Relaxed structures: Ta

In pure Ta, a fraction x of the Ta atoms was replaced by Ti. Every composition used one cell of 4 atoms, and the atoms and the lattice relaxed.

Ta3Ti (Fm-3m), relaxed in PBE (GPAW):
{"group": "Fm-3m", "cell": {"a": 6.602}, "sites": [["Ta", "4b", 0, 0, 0.5], ["Ta", "8c", 0.25, 0.25, 0.25], ["Ti", "4a", 0, 0, 0]]}

TaTi (Pm-3m), relaxed in PBE (GPAW):
{"group": "Pm-3m", "cell": {"a": 3.273}, "sites": [["Ta", "1b", 0.5, 0.5, 0.5], ["Ti", "1a", 0, 0, 0]]}
